Relaxed structures: InGa6P3Sb4

One point defect at a time was put into InGa6P3Sb4: P vacancy (site 1 of 3); Ga-on-Sb antisite (site 3 of 4). The perfect cell has 42 atoms. Its lattice was held, and the atoms relaxed.

A neutral P vacancy (site 1 of 3) in InGa6P3Sb4 (Cm), 42-atom cell, relaxed in r2SCAN:
41
Lattice="6.2601 -3.6143 0 -6.2601 -3.6143 0 0 2.4095 -24.0103" pbc="T T T"
In 2.249 -1.116 -23.983
P 0.044 -4.815 -21.485
P -2.059 -1.176 -21.485
P 2.129 -1.183 -21.44
Ga -2.046 -3.595 -20.807
Ga 2.12 -3.605 -20.797
Ga 0.025 0.019 -20.796
Sb -2.075 -3.611 -18.113
Sb 2.09 -3.612 -18.109
Sb 0.001 0 -18.106
Ga -4.171 -2.411 -17.133
Ga 0.003 -2.41 -17.12
Ga 4.173 -2.408 -17.121
Sb -4.202 -2.425 -14.474
Sb -0.028 -2.428 -14.465
Sb 4.139 -2.427 -14.457
Ga -0.032 -4.84 -13.461
Ga -2.118 -1.23 -13.46
Ga 2.049 -1.216 -13.457
Sb -0.058 -4.85 -10.819
Sb -2.141 -1.269 -10.818
Sb 1.999 -1.213 -10.815
Ga -2.157 -3.689 -9.765
Ga 2.05 -3.631 -9.838
Ga -0.105 -0.016 -9.76
P 1.94 -3.693 -7.497
P -2.207 -3.707 -7.42
P -0.148 -0.047 -7.414
Ga -4.304 -2.464 -6.865
Ga -0.118 -2.487 -6.865
Ga 3.836 -2.587 -6.27
P -4.116 -2.421 -4.513
P 0.018 -2.36 -4.512
Ga 2.237 -1.283 -4.236
Ga -2.075 -1.035 -4.228
Ga 0.59 -4.482 -3.672
Sb 2.213 -1.203 -1.442
Sb -2.017 -1.109 -1.436
Sb 0.078 -4.78 -1.145
In -2.091 -3.493 -0.047
In 0.112 -0.075 -0.05

A neutral P vacancy (site 1 of 3) in InGa6P3Sb4 (Cm), 42-atom cell, relaxed in PBEsol:
41
Lattice="6.2345 -3.5995 0.0001 -6.2345 -3.5995 -0.0001 -0.0004 2.3994 -23.9485" pbc="T T T"
In 2.239 -1.118 -23.921
P 0.04 -4.802 -21.435
P -2.056 -1.176 -21.433
P 2.117 -1.183 -21.389
Ga -2.04 -3.585 -20.763
Ga 2.106 -3.594 -20.755
Ga 0.022 0.013 -20.753
Sb -2.069 -3.6 -18.076
Sb 2.075 -3.601 -18.073
Sb -0.006 -0.006 -18.069
Ga -4.158 -2.406 -17.089
Ga -0.002 -2.404 -17.071
Ga 4.148 -2.403 -17.074
Sb -4.19 -2.418 -14.439
Sb -0.033 -2.42 -14.426
Sb 4.113 -2.421 -14.42
Ga -0.04 -4.825 -13.42
Ga -2.115 -1.228 -13.414
Ga 2.033 -1.211 -13.409
Sb -0.065 -4.83 -10.786
Sb -2.138 -1.263 -10.779
Sb 1.981 -1.205 -10.775
Ga 2.032 -3.617 -9.798
Ga -2.152 -3.673 -9.726
Ga -0.113 -0.012 -9.717
P 1.935 -3.67 -7.457
P -2.202 -3.691 -7.378
P -0.158 -0.042 -7.366
Ga -0.116 -2.474 -6.837
Ga -4.288 -2.445 -6.837
Ga 3.882 -2.533 -6.352
P -4.055 -2.408 -4.488
P 0.045 -2.317 -4.485
Ga 2.292 -1.291 -4.239
Ga -2.044 -0.974 -4.227
Ga 0.607 -4.456 -3.666
Sb 2.183 -1.209 -1.463
Sb -2.024 -1.129 -1.455
Sb 0.07 -4.77 -1.142
In -2.105 -3.504 -0.042
In 0.086 -0.091 -0.047

A neutral Ga-on-Sb antisite (site 3 of 4) in InGa6P3Sb4 (Cm), 42-atom cell, relaxed in r2SCAN:
42
Lattice="6.2601 -3.6143 0 -6.2601 -3.6143 0 0 2.4095 -24.0103" pbc="T T T"
In -0.001 -4.82 -23.918
In -2.087 -1.202 -23.919
In 2.088 -1.205 -23.918
P -0.002 -4.821 -21.387
P -2.086 -1.2 -21.387
P 2.091 -1.206 -21.386
Ga -2.086 -3.611 -20.697
Ga 2.086 -3.615 -20.698
Ga 0.003 0 -20.697
Sb -2.087 -3.643 -18.053
Sb 2.112 -3.6 -18.054
Sb -0.026 0.015 -18.053
Ga -4.174 -2.41 -17.111
Ga 0 -2.41 -17.111
Ga 4.172 -2.409 -16.985
Ga 4.171 -2.41 -14.568
Sb -4.173 -2.409 -14.463
Sb 0.002 -2.411 -14.463
Ga -0.151 -4.907 -13.555
Ga 2.237 -1.29 -13.553
Ga -2.085 -1.031 -13.557
Sb 0.008 -4.814 -10.918
Sb -2.087 -1.214 -10.919
Sb 2.078 -1.199 -10.917
Ga -2.087 -3.631 -9.93
Ga 2.101 -3.606 -9.931
Ga -0.016 0.009 -9.93
P -2.087 -3.614 -7.568
P 2.086 -3.615 -7.568
P 0 -0.001 -7.567
Ga -4.174 -2.41 -6.889
Ga 0 -2.41 -6.889
Ga 4.173 -2.41 -6.888
P -4.174 -2.41 -4.511
P 0 -2.41 -4.511
P 4.173 -2.41 -4.511
Ga 0 -4.819 -3.873
Ga -2.087 -1.206 -3.876
Ga 2.086 -1.205 -3.873
Sb 0 -4.82 -1.205
Sb -2.087 -1.204 -1.21
Sb 2.087 -1.205 -1.205

A neutral Ga-on-Sb antisite (site 3 of 4) in InGa6P3Sb4 (Cm), 42-atom cell, relaxed in PBEsol:
42
Lattice="6.2345 -3.5995 0.0001 -6.2345 -3.5995 -0.0001 -0.0004 2.3994 -23.9485" pbc="T T T"
In -0.002 -4.8 -23.854
In -2.078 -1.197 -23.854
In 2.079 -1.201 -23.854
P -0.004 -4.801 -21.331
P -2.078 -1.194 -21.332
P 2.082 -1.201 -21.331
Ga -2.078 -3.594 -20.663
Ga 2.075 -3.6 -20.663
Ga 0.003 -0.001 -20.663
Sb -2.078 -3.628 -18.019
Sb 2.103 -3.585 -18.02
Sb -0.025 0.015 -18.021
Ga -4.157 -2.399 -17.054
Ga 0 -2.399 -17.054
Ga 4.156 -2.4 -16.939
Ga 4.157 -2.402 -14.53
Sb -4.158 -2.4 -14.415
Sb 0.001 -2.4 -14.415
Ga -0.157 -4.888 -13.523
Ga 2.235 -1.289 -13.524
Ga -2.079 -1.022 -13.526
Sb 0.011 -4.793 -10.89
Sb -2.079 -1.214 -10.891
Sb 2.066 -1.193 -10.89
Ga -2.079 -3.621 -9.881
Ga 2.096 -3.59 -9.881
Ga -0.019 0.01 -9.881
P -2.078 -3.6 -7.532
P 2.078 -3.601 -7.532
P 0 -0.001 -7.532
Ga -4.157 -2.401 -6.881
Ga 0 -2.4 -6.881
Ga 4.156 -2.4 -6.879
P -4.157 -2.401 -4.5
P 0 -2.401 -4.5
P 4.156 -2.401 -4.499
Ga 0 -4.8 -3.872
Ga -2.078 -1.201 -3.876
Ga 2.077 -1.2 -3.872
Sb 0 -4.799 -1.207
Sb -2.078 -1.199 -1.213
Sb 2.079 -1.2 -1.207
